Relaxed structures: CdZn2Se3

Sheets with different numbers of layers were taken from layered CdZn2Se3, stacked as in the bulk. Each sheet stands free in vacuum, and its atoms and in-plane lattice relaxed.

CdZn2Se3 (P21/m), relaxed in HSE06+D3 (VASP):
{"group": "P2_1/m", "cell": {"a": 6.687, "b": 4.246, "c": 10.108, "beta": 98.77}, "sites": [["Cd", "2e", 0.1959, 0.25, 0.729], ["Se", "2e", 0.1416, 0.75, 0.1591], ["Se", "2e", 0.2392, 0.25, 0.4688], ["Se", "2e", 0.4043, 0.75, 0.8294], ["Zn", "2e", 0.0589, 0.75, 0.9094], ["Zn", "2e", 0.4035, 0.75, 0.5788]]}

CdZn2Se3 (P21/m), relaxed in rVV10 (our DFT code):
{"group": "P2_1/m", "cell": {"a": 6.729, "b": 4.296, "c": 10.179, "beta": 99.81}, "sites": [["Cd", "2e", 0.1996, 0.25, 0.731], ["Se", "2e", 0.146, 0.75, 0.1625], ["Se", "2e", 0.2343, 0.25, 0.4664], ["Se", "2e", 0.4159, 0.75, 0.8359], ["Zn", "2e", 0.0627, 0.75, 0.9095], ["Zn", "2e", 0.4048, 0.75, 0.5808]]}

CdZn2Se3 (P21/m), relaxed in r2SCAN+D3(BJ) (our DFT code):
{"group": "P2_1/m", "cell": {"a": 6.627, "b": 4.2, "c": 10.112, "beta": 99.49}, "sites": [["Cd", "2e", 0.1768, 0.25, 0.7224], ["Se", "2e", 0.1533, 0.75, 0.1567], ["Se", "2e", 0.2372, 0.25, 0.4646], ["Se", "2e", 0.3954, 0.75, 0.8262], ["Zn", "2e", 0.0524, 0.75, 0.9081], ["Zn", "2e", 0.4013, 0.75, 0.5792]]}

CdZn2Se3 (P21/m), relaxed in r2SCAN+D4 (our DFT code):
{"group": "P2_1/m", "cell": {"a": 6.684, "b": 4.205, "c": 10.164, "beta": 98.33}, "sites": [["Cd", "2e", 0.1772, 0.25, 0.722], ["Se", "2e", 0.1509, 0.75, 0.1549], ["Se", "2e", 0.2392, 0.25, 0.4651], ["Se", "2e", 0.3924, 0.75, 0.8235], ["Zn", "2e", 0.0522, 0.75, 0.9083], ["Zn", "2e", 0.4003, 0.75, 0.5777]]}

A sheet of CdZn2Se3 (P21/m), 1 layer, relaxed in HSE06+D3 (VASP):
12
Lattice="12.677 0 0 0 4.1908 0 0 0 16.173" pbc="T T F"
Se 7.12 1.048 6.487
Se 11.895 1.048 6.487
Se 3.169 1.048 6.855
Cd 9.508 1.048 7.686
Zn 7.359 3.143 7.939
Zn 11.656 3.143 7.939
Zn 1.021 1.048 8.234
Zn 5.318 1.048 8.234
Cd 3.169 3.143 8.487
Se 9.508 3.143 9.318
Se 0.782 3.143 9.686
Se 5.557 3.143 9.686

A sheet of CdZn2Se3 (P21/m), 1 layer, relaxed in rVV10 (our DFT code):
12
Lattice="12.7708 0 0 0 4.2244 0 0 0 16.173" pbc="T T F"
Se 7.157 1.056 6.433
Se 12 1.056 6.433
Se 3.193 1.056 6.813
Cd 9.578 1.056 7.666
Zn 7.415 3.168 7.931
Zn 11.741 3.168 7.931
Zn 1.03 1.056 8.242
Zn 5.355 1.056 8.242
Cd 3.193 3.168 8.507
Se 9.578 3.168 9.36
Se 0.771 3.168 9.74
Se 5.614 3.168 9.74

A sheet of CdZn2Se3 (P21/m), 1 layer, relaxed in r2SCAN+D3(BJ) (our DFT code):
12
Lattice="12.6089 0 0 0 4.1599 0 0 0 16.173" pbc="T T F"
Se 7.064 1.04 6.478
Se 11.849 1.04 6.478
Se 3.152 1.04 6.865
Cd 9.457 1.04 7.655
Zn 7.319 3.12 7.933
Zn 11.594 3.12 7.933
Zn 1.015 1.04 8.24
Zn 5.289 1.04 8.24
Cd 3.152 3.12 8.518
Se 9.457 3.12 9.308
Se 0.76 3.12 9.695
Se 5.545 3.12 9.695

A sheet of CdZn2Se3 (P21/m), 1 layer, relaxed in r2SCAN+D4 (our DFT code):
12
Lattice="12.6279 0 0 0 4.1677 0 0 0 16.173" pbc="T T F"
Se 7.077 1.042 6.482
Se 11.865 1.042 6.482
Se 3.157 1.042 6.866
Cd 9.471 1.042 7.659
Zn 7.331 3.126 7.934
Zn 11.611 3.126 7.934
Zn 1.017 1.042 8.239
Zn 5.297 1.042 8.239
Cd 3.157 3.126 8.514
Se 9.471 3.126 9.307
Se 0.763 3.126 9.691
Se 5.551 3.126 9.691

A sheet of CdZn2Se3 (P21/m), 2 layers, relaxed in HSE06+D3 (VASP):
24
Lattice="12.7684 0 0 0 4.2078 0 0 0 21.3144" pbc="T T F"
Se 11.944 1.052 6.343
Se 7.158 1.052 6.441
Se 3.175 1.052 6.774
Cd 9.574 1.052 7.598
Zn 11.71 3.156 7.774
Zn 7.417 3.156 7.885
Zn 0.989 1.052 8.096
Zn 5.317 1.052 8.138
Cd 3.147 3.156 8.409
Se 9.589 3.156 9.206
Se 0.725 3.156 9.516
Se 5.558 3.156 9.574
Se 2.988 1.052 11.741
Se 7.822 1.052 11.798
Se 11.726 1.052 12.108
Cd 5.4 1.052 12.906
Zn 3.23 3.156 13.177
Zn 7.558 3.156 13.219
Zn 1.129 1.052 13.429
Zn 9.605 1.052 13.541
Cd 11.741 3.156 13.716
Se 5.371 3.156 14.541
Se 1.389 3.156 14.874
Se 9.371 3.156 14.972

A sheet of CdZn2Se3 (P21/m), 2 layers, relaxed in rVV10 (our DFT code):
24
Lattice="12.9124 0 0 0 4.2534 0 0 0 21.3144" pbc="T T F"
Se 12.085 1.063 6.316
Se 7.247 1.063 6.439
Se 3.225 1.063 6.736
Cd 9.696 1.063 7.644
Zn 11.84 3.19 7.795
Zn 7.522 3.19 7.929
Zn 1.014 1.063 8.096
Zn 5.378 1.063 8.164
Cd 3.192 3.19 8.427
Se 9.712 3.19 9.309
Se 0.733 3.19 9.571
Se 5.632 3.19 9.648
Se 3.011 1.063 11.666
Se 7.91 1.063 11.743
Se 11.843 1.063 12.006
Cd 5.451 1.063 12.887
Zn 3.265 3.19 13.15
Zn 7.629 3.19 13.218
Zn 1.121 1.063 13.385
Zn 9.716 1.063 13.519
Cd 11.859 3.19 13.67
Se 5.418 3.19 14.579
Se 1.396 3.19 14.875
Se 9.471 3.19 14.999

A sheet of CdZn2Se3 (P21/m), 2 layers, relaxed in r2SCAN+D3(BJ) (our DFT code):
24
Lattice="12.7439 0 0 0 4.1774 0 0 0 21.3144" pbc="T T F"
Se 11.936 1.044 6.353
Se 7.121 1.044 6.51
Se 3.178 1.044 6.873
Cd 9.564 1.044 7.608
Zn 11.683 3.133 7.78
Zn 7.413 3.133 7.952
Zn 0.976 1.044 8.132
Zn 5.307 1.044 8.221
Cd 3.137 3.133 8.543
Se 9.587 3.133 9.236
Se 0.676 3.133 9.549
Se 5.575 3.133 9.658
Se 2.955 1.044 11.656
Se 7.854 1.044 11.765
Se 11.687 1.044 12.079
Cd 5.393 1.044 12.772
Zn 3.223 3.133 13.093
Zn 7.555 3.133 13.183
Zn 1.117 1.044 13.362
Zn 9.591 1.044 13.534
Cd 11.71 3.133 13.707
Se 5.352 3.133 14.442
Se 1.409 3.133 14.805
Se 9.338 3.133 14.962

A sheet of CdZn2Se3 (P21/m), 2 layers, relaxed in r2SCAN+D4 (our DFT code):
24
Lattice="12.7589 0 0 0 4.1851 0 0 0 21.3144" pbc="T T F"
Se 11.947 1.046 6.332
Se 7.122 1.046 6.481
Se 3.176 1.046 6.851
Cd 9.568 1.046 7.576
Zn 11.694 3.139 7.757
Zn 7.413 3.139 7.92
Zn 0.973 1.046 8.11
Zn 5.31 1.046 8.196
Cd 3.137 3.139 8.516
Se 9.59 3.139 9.203
Se 0.675 3.139 9.527
Se 5.578 3.139 9.631
Se 2.962 1.046 11.683
Se 7.865 1.046 11.788
Se 11.709 1.046 12.112
Cd 5.403 1.046 12.798
Zn 3.23 3.139 13.118
Zn 7.568 3.139 13.204
Zn 1.127 1.046 13.395
Zn 9.606 1.046 13.558
Cd 11.731 3.139 13.738
Se 5.364 3.139 14.463
Se 1.418 3.139 14.833
Se 9.352 3.139 14.983
